Relaxed structures: Sc2IrAgAl4

In Sc2IrAgAl4, every Ir atom was replaced by Co or Pt. Each began in the structure of Sc2IrAgAl4, and the atoms and the lattice relaxed within its symmetry.

Sc2CoAgAl4 (Amm2), relaxed in PBEsol (VASP):
{"group": "Amm2", "cell": {"a": 6.755, "b": 4.094, "c": 9.635}, "sites": [["Ag", "2b", 0.5, 0, 0.8645], ["Al", "4c", 0.188, 0, 0.7148], ["Al", "4c", 0.2852, 0, 0.4316], ["Co", "2a", 0, 0, 0.2793], ["Sc", "2a", 0, 0, 0.0084], ["Sc", "2b", 0.5, 0, 0.1482]]}

Sc2PtAgAl4 (Amm2), relaxed in PBEsol (VASP):
{"group": "Amm2", "cell": {"a": 6.658, "b": 4.229, "c": 9.839}, "sites": [["Ag", "2b", 0.5, 0, 0.8684], ["Al", "4c", 0.197, 0, 0.7071], ["Al", "4c", 0.2949, 0, 0.4408], ["Pt", "2a", 0, 0, 0.2792], ["Sc", "2a", 0, 0, 0.9987], ["Sc", "2b", 0.5, 0, 0.151]]}
